Relaxed structures: GaAl4As3Sb2

Films of GaAl4As3Sb2 with (100) faces were cut to different thicknesses. Each has the bulk's composition, and bare surfaces. Indices refer to the conventional cell of the ordered crystal (I-4m2). The in-plane lattice was held at the bulk's, and all atoms relaxed.

The (100) surface of GaAl4As3Sb2 (I-4m2), 4.2 Å film, relaxed in HSE06:
20
Lattice="29.3971 0 0 0 4.1571 0 0 0 15.0751" pbc="T T F"
Sb 4.915 0 5.925
Sb 10.329 0 5.983
As 22.296 0 6.242
As 27.992 0 6.455
As 16.507 0 6.783
Al 11.446 2.079 7.098
Al 5.857 2.079 7.202
Ga 29.07 2.079 7.219
Al 23.162 2.079 7.266
Al 2.762 0 7.405
Al 17.46 2.079 7.67
Al 8.463 0 7.809
Ga 14.371 0 7.856
Al 20.556 0 7.873
Al 26.144 0 7.977
As 1.808 2.079 8.292
As 13.293 2.079 8.62
As 7.597 2.079 8.833
Sb 25.028 2.079 9.093
Sb 19.613 2.079 9.15

The (100) surface of GaAl4As3Sb2 (I-4m2), 4.2 Å film, relaxed in PBEsol:
20
Lattice="29.3077 0 0 0 4.1501 0 0 0 15.0751" pbc="T T F"
Sb 4.998 0 5.903
Sb 10.204 0 5.962
As 22.219 0 6.151
As 27.908 0 6.556
As 16.525 0 6.812
Al 11.339 2.075 7.066
Al 5.857 2.075 7.256
Al 23.012 2.075 7.257
Ga 28.99 2.075 7.299
Al 2.812 0 7.353
Al 17.466 2.075 7.722
Al 8.358 0 7.818
Ga 14.336 0 7.776
Al 20.511 0 7.819
Al 25.993 0 8.009
As 1.872 2.075 8.263
As 13.255 2.075 8.519
As 7.565 2.075 8.924
Sb 24.858 2.075 9.113
Sb 19.652 2.075 9.172

The (100) surface of GaAl4As3Sb2 (I-4m2), 4.2 Å film, relaxed in r2SCAN:
20
Lattice="29.3848 0 0 0 4.1566 0 0 0 15.0751" pbc="T T F"
Sb 4.917 0 5.935
Sb 10.318 0 5.99
As 22.289 0 6.233
As 27.982 0 6.465
As 16.494 0 6.8
Al 11.442 2.078 7.095
Al 5.862 2.078 7.21
Al 23.156 2.078 7.246
Ga 29.054 2.078 7.218
Al 2.756 0 7.404
Al 17.449 2.078 7.671
Al 8.464 0 7.829
Ga 14.361 0 7.857
Al 20.555 0 7.865
Al 26.134 0 7.98
As 1.801 2.078 8.275
As 13.29 2.078 8.61
As 7.597 2.078 8.842
Sb 19.609 2.078 9.14
Sb 25.01 2.078 9.085

The (100) surface of GaAl4As3Sb2 (I-4m2), 6.2 Å film, relaxed in HSE06:
30
Lattice="29.3971 0 0 0 4.1571 0 0 0 17.1501" pbc="T T F"
Sb 4.408 0 6.152
Sb 10.248 0 6.152
As 15.975 0 6.331
As 22.019 0 6.349
As 28.093 0 6.354
Al 5.76 2.079 6.938
Al 11.604 2.079 6.929
Al 17.176 2.079 6.873
Al 23.212 2.079 6.897
Ga 29.287 2.079 6.952
Al 3.172 0 8.575
Al 9.017 0 8.575
Ga 14.858 0 8.575
Al 20.889 0 8.575
Al 26.947 0 8.575
As 1.747 2.079 8.575
As 7.587 2.079 8.575
As 13.421 2.079 8.575
Sb 19.223 2.079 8.575
Sb 25.28 2.079 8.575
Al 5.76 2.079 10.212
Al 11.604 2.079 10.221
Ga 29.287 2.079 10.198
Al 17.176 2.079 10.277
Al 23.212 2.079 10.253
As 15.975 0 10.819
As 22.019 0 10.801
As 28.093 0 10.796
Sb 4.408 0 10.998
Sb 10.248 0 10.998

The (100) surface of GaAl4As3Sb2 (I-4m2), 6.2 Å film, relaxed in PBEsol:
30
Lattice="29.3077 0 0 0 4.1501 0 0 0 17.1501" pbc="T T F"
Sb 4.381 0 6.141
Sb 10.201 0 6.141
As 15.903 0 6.327
As 21.948 0 6.338
As 28.014 0 6.343
Al 17.107 2.075 6.896
Al 23.139 2.075 6.922
Al 5.727 2.075 6.96
Al 11.552 2.075 6.952
Ga 29.197 2.075 6.969
Al 3.184 0 8.575
Al 9.01 0 8.575
Ga 14.828 0 8.575
Al 20.853 0 8.575
Al 26.907 0 8.575
As 1.754 2.075 8.575
As 7.576 2.075 8.575
As 13.391 2.075 8.575
Sb 19.177 2.075 8.575
Sb 25.231 2.075 8.575
Al 5.727 2.075 10.191
Al 11.552 2.075 10.199
Al 23.139 2.075 10.228
Ga 29.197 2.075 10.181
Al 17.107 2.075 10.254
As 15.903 0 10.823
As 21.948 0 10.812
As 28.014 0 10.807
Sb 4.381 0 11.01
Sb 10.201 0 11.009

The (100) surface of GaAl4As3Sb2 (I-4m2), 6.2 Å film, relaxed in r2SCAN:
30
Lattice="29.3848 0 0 0 4.1566 0 0 0 17.1501" pbc="T T F"
Sb 4.407 0 6.146
Sb 10.243 0 6.148
As 15.956 0 6.335
As 22.014 0 6.353
As 28.097 0 6.357
Al 5.761 2.078 6.93
Al 11.602 2.078 6.921
Al 17.155 2.078 6.865
Al 23.205 2.078 6.891
Ga 29.282 2.078 6.954
Al 3.17 0 8.575
Al 9.008 0 8.575
Ga 14.843 0 8.575
Al 20.875 0 8.575
Al 26.947 0 8.575
As 1.749 2.078 8.575
As 7.579 2.078 8.575
As 13.408 2.078 8.575
Sb 19.202 2.078 8.575
Sb 25.275 2.078 8.575
Al 5.761 2.078 10.22
Al 11.602 2.078 10.23
Ga 29.282 2.078 10.196
Al 17.155 2.078 10.285
Al 23.205 2.078 10.259
As 15.956 0 10.815
As 22.014 0 10.797
As 28.097 0 10.793
Sb 4.407 0 11.004
Sb 10.243 0 11.002

The (100) surface of GaAl4As3Sb2 (I-4m2), 8.3 Å film, relaxed in HSE06:
40
Lattice="29.3971 0 0 0 4.1571 0 0 0 19.2252" pbc="T T F"
As 21.949 0 5.969
As 28.267 0 6.109
Sb 4.584 0 6.324
As 15.743 0 6.401
Sb 10.213 0 6.496
Al 23.103 2.079 6.593
Al 16.955 2.079 6.916
Ga 29.335 2.079 6.914
Al 5.768 2.079 7.367
Al 11.495 2.079 7.413
Al 20.771 0 8.129
Al 26.828 0 8.106
Sb 25.193 2.079 8.184
Sb 19.149 2.079 8.362
Al 3.07 0 8.527
As 1.672 2.079 8.623
Ga 14.761 0 8.669
Al 8.916 0 8.834
As 13.374 2.079 8.951
As 7.522 2.079 9.052
As 22.221 0 10.173
As 28.073 0 10.275
Al 23.615 2.079 10.391
As 16.371 0 10.602
Ga 0.063 2.079 10.556
Al 17.769 2.079 10.698
Sb 4.45 0 10.863
Sb 10.494 0 11.041
Al 6.072 2.079 11.096
Al 12.129 2.079 11.119
Al 26.193 0 11.813
Al 20.467 0 11.858
Al 2.257 0 12.309
Ga 14.637 0 12.311
Al 8.404 0 12.632
Sb 24.912 2.079 12.73
As 1.045 2.079 12.824
Sb 19.283 2.079 12.901
As 13.568 2.079 13.116
As 7.25 2.079 13.256

The (100) surface of GaAl4As3Sb2 (I-4m2), 8.3 Å film, relaxed in PBEsol:
40
Lattice="29.3077 0 0 0 4.1501 0 0 0 19.2252" pbc="T T F"
As 21.868 0 5.949
As 28.197 0 6.09
Sb 4.576 0 6.322
As 15.664 0 6.413
Sb 10.175 0 6.499
Al 23.014 2.075 6.613
Ga 29.244 2.075 6.926
Al 16.877 2.075 6.954
Al 5.736 2.075 7.411
Al 11.443 2.075 7.457
Al 20.718 0 8.12
Al 26.766 0 8.09
Sb 25.129 2.075 8.175
Sb 19.095 2.075 8.364
Al 3.072 0 8.527
As 1.674 2.075 8.624
Ga 14.719 0 8.686
Al 8.904 0 8.845
As 13.345 2.075 8.97
As 7.515 2.075 9.073
As 22.168 0 10.152
As 27.998 0 10.255
Al 23.558 2.075 10.38
Ga 0.066 2.075 10.539
As 16.328 0 10.602
Al 17.726 2.075 10.699
Sb 4.441 0 10.861
Sb 10.475 0 11.051
Al 6.065 2.075 11.106
Al 12.112 2.075 11.135
Al 20.39 0 11.815
Al 26.097 0 11.768
Al 2.223 0 12.271
Ga 14.59 0 12.299
Al 8.36 0 12.612
Sb 24.829 2.075 12.726
As 1.01 2.075 12.812
Sb 19.23 2.075 12.903
As 13.543 2.075 13.135
As 7.214 2.075 13.276

The (100) surface of GaAl4As3Sb2 (I-4m2), 8.3 Å film, relaxed in r2SCAN:
40
Lattice="29.3848 0 0 0 4.1566 0 0 0 19.2252" pbc="T T F"
As 21.932 0 5.964
As 28.272 0 6.104
Sb 4.59 0 6.328
As 15.712 0 6.42
Sb 10.21 0 6.512
Al 23.088 2.078 6.564
Al 16.927 2.078 6.909
Ga 29.333 2.078 6.903
Al 5.784 2.078 7.359
Al 11.506 2.078 7.409
Al 20.757 0 8.123
Al 26.822 0 8.091
Sb 25.183 2.078 8.151
Sb 19.129 2.078 8.344
Al 3.068 0 8.532
As 1.673 2.078 8.613
Ga 14.751 0 8.69
Al 8.915 0 8.857
As 13.368 2.078 8.963
As 7.519 2.078 9.06
As 22.212 0 10.166
As 28.06 0 10.262
Al 23.607 2.078 10.368
Ga 0.059 2.078 10.535
As 16.365 0 10.613
Al 17.761 2.078 10.694
Sb 4.437 0 10.881
Sb 10.491 0 11.074
Al 6.064 2.078 11.102
Al 12.13 2.078 11.134
Al 26.198 0 11.816
Al 20.476 0 11.866
Al 2.235 0 12.317
Ga 14.641 0 12.322
Al 8.396 0 12.661
Sb 24.902 2.078 12.713
As 1.02 2.078 12.806
Sb 19.282 2.078 12.898
As 13.58 2.078 13.122
As 7.239 2.078 13.261
